Relaxed structures: SnSi3

In SnSi3, one Sn atom in 8 was replaced by Ga, As or In. All runs used one cell of 32 atoms, in which the atoms and the lattice relaxed.

Ga substituting for Sn in SnSi3 (P-4m2), 1 in 8, relaxed in PBE (VASP):
{"group": "I-42m", "cell": {"a": 11.41, "c": 11.561}, "sites": [["Ga", "2b", 0, 0, 0.5], ["Si", "8i", 0.1175, 0.1175, 0.369], ["Si", "8i", 0.1257, 0.1257, 0.8617], ["Si", "16j", 0.001, 0.2481, 0.2521], ["Si", "16j", 0.1254, 0.3741, 0.1386], ["Sn", "2a", 0, 0, 0], ["Sn", "4c", 0, 0.5, 0], ["Sn", "8i", 0.2478, 0.2478, 0.4986]]}

As substituting for Sn in SnSi3 (P-4m2), 1 in 8, relaxed in PBE (VASP):
{"group": "I-42m", "cell": {"a": 11.393, "c": 11.568}, "sites": [["As", "2b", 0, 0, 0.5], ["Si", "8i", 0.12, 0.12, 0.3671], ["Si", "8i", 0.1264, 0.1264, 0.8622], ["Si", "16j", 0.002, 0.2483, 0.7478], ["Si", "16j", 0.1241, 0.3733, 0.1397], ["Sn", "2a", 0, 0, 0], ["Sn", "4c", 0, 0.5, 0], ["Sn", "8i", 0.2483, 0.2483, 0.5015]]}

In substituting for Sn in SnSi3 (P-4m2), 1 in 8, relaxed in PBE (VASP):
{"group": "I-42m", "cell": {"a": 11.451, "c": 11.641}, "sites": [["In", "2b", 0, 0, 0.5], ["Si", "8i", 0.1234, 0.1234, 0.3609], ["Si", "8i", 0.1253, 0.1253, 0.8624], ["Si", "16j", 0.0011, 0.2501, 0.2493], ["Si", "16j", 0.1243, 0.3743, 0.6374], ["Sn", "2a", 0, 0, 0], ["Sn", "4c", 0, 0.5, 0], ["Sn", "8i", 0.2485, 0.2485, 0.4991]]}
